Relaxed structures: La2NiRuO6

In La2NiRuO6, one Ni atom in 4 was replaced by Fe or Sb. All runs used one cell of 40 atoms, in which the atoms and the lattice relaxed.

La2NiRuO6 (P21/c), spin-polarized, relaxed in r2SCAN+rVV10:
{"group": "P2_1/c", "cell": {"a": 5.532, "b": 5.576, "c": 9.589, "beta": 124.56}, "sites": [["La", "4e", 0.2579, 0.0418, 0.7509], ["Ni", "2a", 0, 0, 0], ["O", "4e", 0.1702, 0.0177, 0.2515], ["O", "4e", 0.2557, 0.7066, 0.0376], ["O", "4e", 0.3378, 0.2123, 0.0493], ["Ru", "2d", 0.5, 0, 0.5]]}

Fe substituting for Ni in La2NiRuO6 (P21/c), 1 in 4, spin-polarized, relaxed in r2SCAN:
{"group": "P-1", "cell": {"a": 7.857, "b": 7.93, "c": 9.636, "alpha": 113.85, "beta": 113.4, "gamma": 90.81}, "sites": [["Fe", "1f", 0.5, 0, 0.5], ["La", "2i", 0.1428, 0.1035, 0.2503], ["La", "2i", 0.1534, 0.6057, 0.2507], ["La", "2i", 0.3452, 0.8919, 0.7492], ["La", "2i", 0.3565, 0.4016, 0.7499], ["Ni", "1g", 0, 0.5, 0.5], ["Ni", "2i", 0.2489, 0.2513, 0.9989], ["O", "2i", 0.0225, 0.227, 0.4609], ["O", "2i", 0.026, 0.7312, 0.0405], ["O", "2i", 0.0941, 0.5759, 0.7517], ["O", "2i", 0.1755, 0.1547, 0.7476], ["O", "2i", 0.1858, 0.9741, 0.9504], ["O", "2i", 0.2301, 0.9378, 0.457], ["O", "2i", 0.2746, 0.563, 0.5412], ["O", "2i", 0.3139, 0.5269, 0.0487], ["O", "2i", 0.3281, 0.341, 0.25], ["O", "2i", 0.4065, 0.9263, 0.2506], ["O", "2i", 0.4742, 0.7703, 0.9611], ["O", "2i", 0.4819, 0.2692, 0.5431], ["Ru", "1b", 0, 0, 0.5], ["Ru", "1h", 0.5, 0.5, 0.5], ["Ru", "2i", 0.25, 0.7513, 0.0005]]}

Fe substituting for Ni in La2NiRuO6 (P21/c), 1 in 4, spin-polarized, relaxed in PBEsol:
{"group": "P-1", "cell": {"a": 7.855, "b": 7.86, "c": 9.528, "alpha": 113.68, "beta": 113.45, "gamma": 91.63}, "sites": [["Fe", "1f", 0.5, 0, 0.5], ["La", "2i", 0.1443, 0.5913, 0.2479], ["La", "2i", 0.1526, 0.1064, 0.2485], ["La", "2i", 0.3416, 0.3944, 0.7493], ["La", "2i", 0.3549, 0.9054, 0.7517], ["Ni", "1g", 0, 0.5, 0.5], ["Ni", "2i", 0.2527, 0.2502, 0.0003], ["O", "2i", 0.0186, 0.2278, 0.0445], ["O", "2i", 0.0228, 0.7321, 0.455], ["O", "2i", 0.093, 0.0737, 0.7492], ["O", "2i", 0.1767, 0.6577, 0.7517], ["O", "2i", 0.1836, 0.4802, 0.9565], ["O", "2i", 0.2298, 0.434, 0.4564], ["O", "2i", 0.2702, 0.0608, 0.5409], ["O", "2i", 0.3159, 0.0203, 0.0443], ["O", "2i", 0.328, 0.8452, 0.2502], ["O", "2i", 0.4087, 0.4279, 0.2518], ["O", "2i", 0.4789, 0.7682, 0.5413], ["O", "2i", 0.4825, 0.2726, 0.9547], ["Ru", "1b", 0, 0, 0.5], ["Ru", "1h", 0.5, 0.5, 0.5], ["Ru", "2i", 0.2494, 0.7499, 0.0004]]}

Fe substituting for Ni in La2NiRuO6 (P21/c), 1 in 4, spin-polarized, relaxed in r2SCAN+rVV10:
{"group": "P-1", "cell": {"a": 7.826, "b": 7.897, "c": 9.613, "alpha": 113.94, "beta": 113.49, "gamma": 90.52}, "sites": [["Fe", "1f", 0.5, 0, 0.5], ["La", "2i", 0.1419, 0.1048, 0.2503], ["La", "2i", 0.1522, 0.6062, 0.2508], ["La", "2i", 0.3468, 0.891, 0.7492], ["La", "2i", 0.3569, 0.4004, 0.7498], ["Ni", "1g", 0, 0.5, 0.5], ["Ni", "2i", 0.2491, 0.2513, 0.9989], ["O", "2i", 0.0221, 0.2279, 0.4617], ["O", "2i", 0.0251, 0.7317, 0.0399], ["O", "2i", 0.0934, 0.5779, 0.7516], ["O", "2i", 0.1742, 0.1552, 0.748], ["O", "2i", 0.1872, 0.975, 0.951], ["O", "2i", 0.2304, 0.9387, 0.4574], ["O", "2i", 0.2733, 0.562, 0.5404], ["O", "2i", 0.3127, 0.5262, 0.0483], ["O", "2i", 0.3303, 0.3399, 0.2497], ["O", "2i", 0.407, 0.9246, 0.2508], ["O", "2i", 0.475, 0.7697, 0.9617], ["O", "2i", 0.4821, 0.2688, 0.5425], ["Ru", "1b", 0, 0, 0.5], ["Ru", "1h", 0.5, 0.5, 0.5], ["Ru", "2i", 0.25, 0.7514, 0.0007]]}

Sb substituting for Ni in La2NiRuO6 (P21/c), 1 in 4, spin-polarized, relaxed in r2SCAN:
{"group": "P-1", "cell": {"a": 7.914, "b": 7.966, "c": 9.67, "alpha": 113.74, "beta": 113.52, "gamma": 91.09}, "sites": [["La", "2i", 0.134, 0.5804, 0.2462], ["La", "2i", 0.1369, 0.1109, 0.2427], ["La", "2i", 0.3387, 0.4034, 0.754], ["La", "2i", 0.35, 0.9022, 0.7599], ["Ni", "1g", 0, 0.5, 0.5], ["Ni", "2i", 0.2541, 0.2524, 0.0017], ["O", "2i", 0.0176, 0.2284, 0.0397], ["O", "2i", 0.0278, 0.7321, 0.4589], ["O", "2i", 0.0935, 0.074, 0.7497], ["O", "2i", 0.165, 0.6617, 0.7542], ["O", "2i", 0.1874, 0.481, 0.9573], ["O", "2i", 0.2303, 0.4303, 0.4596], ["O", "2i", 0.2875, 0.0725, 0.555], ["O", "2i", 0.3138, 0.0237, 0.0486], ["O", "2i", 0.3171, 0.8458, 0.2631], ["O", "2i", 0.4085, 0.4324, 0.2523], ["O", "2i", 0.4825, 0.7839, 0.552], ["O", "2i", 0.4828, 0.2679, 0.9531], ["Ru", "1b", 0, 0, 0.5], ["Ru", "1h", 0.5, 0.5, 0.5], ["Ru", "2i", 0.2519, 0.7535, 0.0066], ["Sb", "1f", 0.5, 0, 0.5]]}

Sb substituting for Ni in La2NiRuO6 (P21/c), 1 in 4, spin-polarized, relaxed in PBEsol:
{"group": "P-1", "cell": {"a": 7.91, "b": 7.92, "c": 9.54, "alpha": 112.98, "beta": 113.36, "gamma": 92.69}, "sites": [["La", "2i", 0.0797, 0.1493, 0.2442], ["La", "2i", 0.0836, 0.648, 0.2383], ["La", "2i", 0.388, 0.8266, 0.7555], ["La", "2i", 0.4038, 0.3658, 0.7595], ["Ni", "1g", 0, 0.5, 0.5], ["Ni", "2i", 0.247, 0.2496, 0.0032], ["O", "2i", 0.0305, 0.8218, 0.0478], ["O", "2i", 0.072, 0.7749, 0.5396], ["O", "2i", 0.0869, 0.5974, 0.7548], ["O", "2i", 0.1581, 0.1746, 0.7496], ["O", "2i", 0.2275, 0.5239, 0.0483], ["O", "2i", 0.2287, 0.017, 0.4438], ["O", "2i", 0.2709, 0.4698, 0.5415], ["O", "2i", 0.2771, 0.979, 0.9602], ["O", "2i", 0.3468, 0.3166, 0.2538], ["O", "2i", 0.4242, 0.725, 0.4457], ["O", "2i", 0.4466, 0.9155, 0.2578], ["O", "2i", 0.4765, 0.6802, 0.9593], ["Ru", "1b", 0, 0, 0.5], ["Ru", "1h", 0.5, 0.5, 0.5], ["Ru", "2i", 0.2545, 0.7532, 0.0062], ["Sb", "1f", 0.5, 0, 0.5]]}

Sb substituting for Ni in La2NiRuO6 (P21/c), 1 in 4, spin-polarized, relaxed in r2SCAN+rVV10:
{"group": "P-1", "cell": {"a": 7.878, "b": 7.945, "c": 9.635, "alpha": 113.74, "beta": 113.45, "gamma": 91.0}, "sites": [["La", "2i", 0.1334, 0.5812, 0.2456], ["La", "2i", 0.1363, 0.1115, 0.2427], ["La", "2i", 0.3392, 0.4028, 0.7542], ["La", "2i", 0.3512, 0.9008, 0.7606], ["Ni", "1g", 0, 0.5, 0.5], ["Ni", "2i", 0.2539, 0.2521, 0.0013], ["O", "2i", 0.0171, 0.2282, 0.0386], ["O", "2i", 0.0286, 0.7327, 0.4604], ["O", "2i", 0.0937, 0.0756, 0.75], ["O", "2i", 0.1626, 0.6615, 0.7536], ["O", "2i", 0.1882, 0.4797, 0.9573], ["O", "2i", 0.2306, 0.431, 0.4606], ["O", "2i", 0.2868, 0.0722, 0.5553], ["O", "2i", 0.3124, 0.0249, 0.0485], ["O", "2i", 0.3176, 0.845, 0.2625], ["O", "2i", 0.4082, 0.4309, 0.2517], ["O", "2i", 0.4831, 0.7833, 0.5521], ["O", "2i", 0.4837, 0.2679, 0.9542], ["Ru", "1b", 0, 0, 0.5], ["Ru", "1h", 0.5, 0.5, 0.5], ["Ru", "2i", 0.2515, 0.7534, 0.0066], ["Sb", "1f", 0.5, 0, 0.5]]}
